Relaxed structures: Y2NCl3

In Y2NCl3, a fraction x of the Cl atoms was replaced by Br. Every composition used one cell of 12 atoms with 6 of these sites, and the atoms and the lattice relaxed.

Y2NCl3 (C2/m), relaxed in r2SCAN (our DFT code):
{"group": "C2/m", "cell": {"a": 15.826, "b": 3.828, "c": 10.553, "beta": 120.31}, "sites": [["Cl", "4i", 0.0503, 0.5, 0.2467], ["Cl", "4i", 0.1636, 0, 0.0132], ["Cl", "4i", 0.2257, 0.5, 0.6148], ["N", "4i", 0.0761, 0, 0.6567], ["Y", "4i", 0.0872, 0, 0.454], ["Y", "4i", 0.1366, 0.5, 0.7925]]}

Y2NCl3 (C2/m), relaxed in r2SCAN+D3(BJ)-ATM (our DFT code):
{"group": "C2/m", "cell": {"a": 15.528, "b": 3.817, "c": 10.373, "beta": 119.3}, "sites": [["Cl", "4i", 0.0523, 0.5, 0.2421], ["Cl", "4i", 0.1624, 0, 0.0157], ["Cl", "4i", 0.2274, 0.5, 0.6144], ["N", "4i", 0.0758, 0, 0.6571], ["Y", "4i", 0.0885, 0, 0.4516], ["Y", "4i", 0.1362, 0.5, 0.7937]]}

Y2NCl3 (C2/m), relaxed in MS1 (VASP):
{"group": "C2/m", "cell": {"a": 16.497, "b": 3.833, "c": 10.804, "beta": 122.04}, "sites": [["Cl", "4i", 0.0457, 0.5, 0.2503], ["Cl", "4i", 0.1671, 0, 0.0123], ["Cl", "4i", 0.2199, 0.5, 0.6141], ["N", "4i", 0.0761, 0, 0.6567], ["Y", "4i", 0.0832, 0, 0.4563], ["Y", "4i", 0.1369, 0.5, 0.7914]]}

Y2NCl3 (C2/m), relaxed in HSE06 (our DFT code):
{"group": "C2/m", "cell": {"a": 16.766, "b": 3.811, "c": 10.893, "beta": 123.02}, "sites": [["Cl", "4i", 0.0433, 0.5, 0.2528], ["Cl", "4i", 0.1685, 0, 0.0109], ["Cl", "4i", 0.2174, 0.5, 0.6151], ["N", "4i", 0.0761, 0, 0.6567], ["Y", "4i", 0.0817, 0, 0.458], ["Y", "4i", 0.137, 0.5, 0.7914]]}

Y2NCl3 (C2/m), relaxed in LDA (CP2K):
{"group": "C2/m", "cell": {"a": 15.029, "b": 3.74, "c": 10.113, "beta": 118.88}, "sites": [["Cl", "4i", 0.0532, 0.5, 0.2391], ["Cl", "4i", 0.1594, 0, 0.016], ["Cl", "4i", 0.2304, 0.5, 0.6162], ["N", "4i", 0.0765, 0, 0.6579], ["Y", "4i", 0.0902, 0, 0.4502], ["Y", "4i", 0.1374, 0.5, 0.7955]]}

Y4N2BrCl5 (Cm), relaxed in r2SCAN+D3(BJ)-ATM (our DFT code):
{"group": "Cm", "cell": {"a": 15.544, "b": 3.832, "c": 10.497, "beta": 119.18}, "sites": [["Br", "2a", 0.1532, 0, 0.0192], ["Cl", "2a", 0.0542, 0.5, 0.2463], ["Cl", "2a", 0.2282, 0.5, 0.6141], ["Cl", "2a", 0.2746, 0, 0.388], ["Cl", "2a", 0.337, 0.5, 0.9864], ["Cl", "2a", 0.4465, 0, 0.7507], ["N", "2a", 0.0765, 0, 0.6548], ["N", "2a", 0.4256, 0.5, 0.3434], ["Y", "2a", 0.0899, 0, 0.4525], ["Y", "2a", 0.1361, 0.5, 0.7891], ["Y", "2a", 0.3659, 0, 0.209], ["Y", "2a", 0.4123, 0.5, 0.5464]]}

Y4N2BrCl5 (Cm), relaxed in HSE06 (our DFT code):
{"group": "Cm", "cell": {"a": 16.793, "b": 3.824, "c": 10.981, "beta": 122.74}, "sites": [["Br", "2a", 0.3399, 0.5, 0.9846], ["Cl", "2a", 0.0444, 0.5, 0.2584], ["Cl", "2a", 0.1697, 0, 0.0096], ["Cl", "2a", 0.2148, 0.5, 0.6125], ["Cl", "2a", 0.2824, 0, 0.3858], ["Cl", "2a", 0.4549, 0, 0.7448], ["N", "2a", 0.0744, 0, 0.6561], ["N", "2a", 0.4234, 0.5, 0.3454], ["Y", "2a", 0.0807, 0, 0.4592], ["Y", "2a", 0.1347, 0.5, 0.7888], ["Y", "2a", 0.3635, 0, 0.2127], ["Y", "2a", 0.4171, 0.5, 0.542]]}

Y4N2Br3Cl3 (Cm), relaxed in r2SCAN+D3(BJ)-ATM (our DFT code):
{"group": "Cm", "cell": {"a": 16.386, "b": 3.835, "c": 10.793, "beta": 121.2}, "sites": [["Br", "2a", 0.0496, 0.5, 0.2339], ["Br", "2a", 0.1553, 0, 0.0185], ["Br", "2a", 0.2333, 0.5, 0.6218], ["Cl", "2a", 0.2826, 0, 0.3876], ["Cl", "2a", 0.329, 0.5, 0.9912], ["Cl", "2a", 0.4525, 0, 0.7472], ["N", "2a", 0.0756, 0, 0.6555], ["N", "2a", 0.4252, 0.5, 0.3444], ["Y", "2a", 0.0835, 0, 0.4549], ["Y", "2a", 0.1343, 0.5, 0.7902], ["Y", "2a", 0.3629, 0, 0.2108], ["Y", "2a", 0.4161, 0.5, 0.5441]]}

Y4N2Br3Cl3 (Cm), relaxed in MS1 (VASP):
{"group": "Cm", "cell": {"a": 17.539, "b": 3.855, "c": 11.271, "beta": 124.04}, "sites": [["Br", "2a", 0.2754, 0, 0.3781], ["Br", "2a", 0.3392, 0.5, 0.9844], ["Br", "2a", 0.4587, 0, 0.7591], ["Cl", "2a", 0.0406, 0.5, 0.2605], ["Cl", "2a", 0.1762, 0, 0.0062], ["Cl", "2a", 0.2087, 0.5, 0.6125], ["N", "2a", 0.0748, 0, 0.6552], ["N", "2a", 0.4241, 0.5, 0.3447], ["Y", "2a", 0.0778, 0, 0.4597], ["Y", "2a", 0.1373, 0.5, 0.7872], ["Y", "2a", 0.3653, 0, 0.2115], ["Y", "2a", 0.4218, 0.5, 0.5409]]}

Y4N2Br3Cl3 (Cm), relaxed in HSE06 (our DFT code):
{"group": "Cm", "cell": {"a": 17.952, "b": 3.832, "c": 11.402, "beta": 125.29}, "sites": [["Br", "2a", 0.0374, 0.5, 0.2429], ["Br", "2a", 0.163, 0, 0.0142], ["Br", "2a", 0.221, 0.5, 0.6233], ["Cl", "2a", 0.2946, 0, 0.3863], ["Cl", "2a", 0.3221, 0.5, 0.995], ["Cl", "2a", 0.4629, 0, 0.7375], ["N", "2a", 0.0759, 0, 0.6554], ["N", "2a", 0.4251, 0.5, 0.3448], ["Y", "2a", 0.0761, 0, 0.4606], ["Y", "2a", 0.135, 0.5, 0.7884], ["Y", "2a", 0.3626, 0, 0.2127], ["Y", "2a", 0.4244, 0.5, 0.5388]]}

Y4N2Br3Cl3 (Cm), relaxed in LDA (CP2K):
{"group": "Cm", "cell": {"a": 15.788, "b": 3.763, "c": 10.518, "beta": 120.63}, "sites": [["Br", "2a", 0.051, 0.5, 0.2312], ["Br", "2a", 0.1518, 0, 0.018], ["Br", "2a", 0.2373, 0.5, 0.6243], ["Cl", "2a", 0.2787, 0, 0.3862], ["Cl", "2a", 0.3318, 0.5, 0.9919], ["Cl", "2a", 0.4512, 0, 0.7492], ["N", "2a", 0.0764, 0, 0.6558], ["N", "2a", 0.4247, 0.5, 0.3438], ["Y", "2a", 0.0858, 0, 0.4536], ["Y", "2a", 0.1354, 0.5, 0.7914], ["Y", "2a", 0.3617, 0, 0.2096], ["Y", "2a", 0.4142, 0.5, 0.545]]}

Y4N2Br5Cl (Cm), relaxed in r2SCAN+D3(BJ)-ATM (our DFT code):
{"group": "Cm", "cell": {"a": 16.638, "b": 3.853, "c": 10.789, "beta": 120.36}, "sites": [["Br", "2a", 0.0506, 0.5, 0.2349], ["Br", "2a", 0.1645, 0, 0.0187], ["Br", "2a", 0.2753, 0, 0.3889], ["Br", "2a", 0.338, 0.5, 0.9784], ["Br", "2a", 0.4505, 0, 0.766], ["Cl", "2a", 0.213, 0.5, 0.6088], ["N", "2a", 0.0743, 0, 0.6553], ["N", "2a", 0.4276, 0.5, 0.346], ["Y", "2a", 0.0834, 0, 0.4553], ["Y", "2a", 0.1346, 0.5, 0.7867], ["Y", "2a", 0.3682, 0, 0.2129], ["Y", "2a", 0.42, 0.5, 0.548]]}

Y4N2Br5Cl (Cm), relaxed in HSE06 (our DFT code):
{"group": "Cm", "cell": {"a": 18.369, "b": 3.851, "c": 11.47, "beta": 124.95}, "sites": [["Br", "2a", 0.0353, 0.5, 0.2437], ["Br", "2a", 0.1697, 0, 0.0162], ["Br", "2a", 0.2123, 0.5, 0.6143], ["Br", "2a", 0.3275, 0.5, 0.9861], ["Br", "2a", 0.4615, 0, 0.7536], ["Cl", "2a", 0.2997, 0, 0.3892], ["N", "2a", 0.0731, 0, 0.6537], ["N", "2a", 0.4255, 0.5, 0.3454], ["Y", "2a", 0.0723, 0, 0.4581], ["Y", "2a", 0.1329, 0.5, 0.7851], ["Y", "2a", 0.3648, 0, 0.2154], ["Y", "2a", 0.4255, 0.5, 0.5391]]}

Y2NBr3 (C2/m), relaxed in r2SCAN+D3(BJ)-ATM (our DFT code):
{"group": "C2/m", "cell": {"a": 17.061, "b": 3.855, "c": 11.076, "beta": 121.84}, "sites": [["Br", "4i", 0.0471, 0.5, 0.2408], ["Br", "4i", 0.1639, 0, 0.0143], ["Br", "4i", 0.2234, 0.5, 0.6172], ["N", "4i", 0.0738, 0, 0.6538], ["Y", "4i", 0.0797, 0, 0.4563], ["Y", "4i", 0.1339, 0.5, 0.7859]]}

Y2NBr3 (C2/m), relaxed in HSE06 (our DFT code):
{"group": "C2/m", "cell": {"a": 18.896, "b": 3.856, "c": 11.823, "beta": 126.56}, "sites": [["Br", "4i", 0.0336, 0.5, 0.2516], ["Br", "4i", 0.1716, 0, 0.0088], ["Br", "4i", 0.2109, 0.5, 0.6201], ["N", "4i", 0.0745, 0, 0.6533], ["Y", "4i", 0.0716, 0, 0.4623], ["Y", "4i", 0.1349, 0.5, 0.7838]]}

Y2NBr3 (C2/m), relaxed in LDA (CP2K):
{"group": "C2/m", "cell": {"a": 16.418, "b": 3.783, "c": 10.791, "beta": 121.19}, "sites": [["Br", "4i", 0.0489, 0.5, 0.239], ["Br", "4i", 0.1608, 0, 0.0137], ["Br", "4i", 0.2275, 0.5, 0.6194], ["N", "4i", 0.0743, 0, 0.6543], ["Y", "4i", 0.082, 0, 0.4555], ["Y", "4i", 0.1347, 0.5, 0.7869]]}
